Relaxed structures: Ga4P3As

In Ga4P3As, every P atom was replaced by Sb or Bi. Each began in the structure of Ga4P3As, and the atoms and the lattice relaxed within its symmetry.

Ga4P3As (R3m), relaxed in r2SCAN:
{"group": "R3m", "cell": {"a": 3.892, "c": 38.139}, "sites": [["As", "3a", 0, 0, 0.4376], ["Ga", "3a", 0, 0, 0.2506], ["Ga", "3a", 0, 0, 0.5018], ["Ga", "3a", 0, 0, 0.7482], ["Ga", "3a", 0, 0, 0.9994], ["P", "3a", 0, 0, 0.1886], ["P", "3a", 0, 0, 0.6864], ["P", "3a", 0, 0, 0.9375]]}

Ga4Sb3As (R3m), relaxed in r2SCAN:
{"group": "R3m", "cell": {"a": 4.26, "c": 41.715}, "sites": [["As", "3a", 0, 0, 0.4377], ["Ga", "3a", 0, 0, 0.001], ["Ga", "3a", 0, 0, 0.2488], ["Ga", "3a", 0, 0, 0.4966], ["Ga", "3a", 0, 0, 0.7534], ["Sb", "3a", 0, 0, 0.1854], ["Sb", "3a", 0, 0, 0.6896], ["Sb", "3a", 0, 0, 0.9375]]}
